Relaxed structures: AgSbBr4

In a sheet of AgSbBr4, every Ag atom was replaced by Li, Na or Cu. Each began in the structure of AgSbBr4, and the atoms and the in-plane lattice relaxed within its symmetry.

A sheet of AgSbBr4, unstable to distortion according to a learned potential, relaxed in PBEsol (GPAW):
6
Lattice="4.0281 0 0 0 7.1539 0 0 0 16.3645" pbc="T T F"
Br 0 2.53 6.483
Br 2.014 5.934 6.712
Ag 0 0 8.182
Sb 2.014 3.577 8.182
Br 2.014 1.22 9.653
Br 0 4.623 9.882

A sheet of AgSbBr4, unstable to distortion according to a learned potential, relaxed in r2SCAN (GPAW):
6
Lattice="4.0822 0 0 0 7.2898 0 0 0 16.3645" pbc="T T F"
Br 0 2.584 6.486
Br 2.041 6.008 6.694
Ag 0 0 8.182
Sb 2.041 3.645 8.182
Br 2.041 1.282 9.671
Br 0 4.706 9.878

A sheet of AgSbBr4, unstable to distortion according to a learned potential, relaxed in AM05 (SIESTA):
6
Lattice="4.0785 0 0 0 7.2528 0 0 0 16.3645" pbc="T T F"
Br 0 2.557 6.476
Br 2.039 6.008 6.707
Ag 0 0 8.182
Sb 2.039 3.626 8.182
Br 2.039 1.244 9.657
Br 0 4.696 9.888

A sheet of LiSbBr4, relaxed in PBEsol (GPAW):
6
Lattice="3.9749 0 0 0 6.8547 0 0 0 16.2203" pbc="T T F"
Br 0 2.272 6.456
Br 1.987 5.749 6.619
Li 0 0 8.11
Sb 1.987 3.427 8.11
Br 1.987 1.106 9.601
Br 0 4.583 9.764

A sheet of LiSbBr4, relaxed in AM05 (SIESTA):
6
Lattice="4.0322 0 0 0 6.9432 0 0 0 16.2203" pbc="T T F"
Br 0 2.306 6.443
Br 2.016 5.814 6.605
Li 0 0 8.11
Sb 2.016 3.472 8.11
Br 2.016 1.129 9.616
Br 0 4.637 9.777

A sheet of NaSbBr4, relaxed in PBEsol (GPAW):
6
Lattice="4.0972 0 0 0 7.3509 0 0 0 16.3769" pbc="T T F"
Br 0 2.577 6.543
Br 2.049 5.97 6.656
Na 0 0 8.188
Sb 2.049 3.675 8.188
Br 2.049 1.381 9.721
Br 0 4.774 9.834

A sheet of NaSbBr4, relaxed in r2SCAN (GPAW):
6
Lattice="4.142 0 0 0 7.3822 0 0 0 16.3769" pbc="T T F"
Br 0 2.578 6.543
Br 2.071 6.003 6.655
Na 0 0 8.188
Sb 2.071 3.691 8.188
Br 2.071 1.38 9.722
Br 0 4.804 9.834

A sheet of NaSbBr4, relaxed in AM05 (SIESTA):
6
Lattice="4.1635 0 0 0 7.477 0 0 0 16.3769" pbc="T T F"
Br 0 2.635 6.53
Br 2.082 6.064 6.655
Na 0 0 8.188
Sb 2.082 3.739 8.188
Br 2.082 1.413 9.722
Br 0 4.842 9.847

A sheet of CuSbBr4, unstable to distortion according to a learned potential, relaxed in PBEsol (GPAW):
6
Lattice="3.8632 0 0 0 6.919 0 0 0 16.2264" pbc="T T F"
Br 0 2.385 6.364
Br 1.932 5.879 6.741
Cu 0 0 8.113
Sb 1.932 3.459 8.113
Br 1.932 1.04 9.485
Br 0 4.534 9.862

A sheet of CuSbBr4, unstable to distortion according to a learned potential, relaxed in AM05 (SIESTA):
6
Lattice="3.9138 0 0 0 6.9619 0 0 0 16.2264" pbc="T T F"
Br 0 2.358 6.371
Br 1.957 5.913 6.722
Cu 0 0 8.113
Sb 1.957 3.481 8.113
Br 1.957 1.049 9.505
Br 0 4.604 9.855

A sheet of NaSbBr4, held on the lattice of AgSbBr4, relaxed in PBEsol (GPAW):
6
Lattice="4.028 0 0 0 7.154 0 0 0 16.3645" pbc="T T F"
Br 0 2.472 6.512
Br 2.014 5.83 6.595
Na 0 0 8.182
Sb 2.014 3.577 8.182
Br 2.014 1.324 9.769
Br 0 4.682 9.853

A sheet of NaSbBr4, held on the lattice of AgSbBr4, relaxed in AM05 (SIESTA):
6
Lattice="4.0789 0 0 0 7.2526 0 0 0 16.3645" pbc="T T F"
Br 0 2.512 6.495
Br 2.039 5.904 6.586
Na 0 0 8.182
Sb 2.039 3.626 8.182
Br 2.039 1.349 9.778
Br 0 4.741 9.869
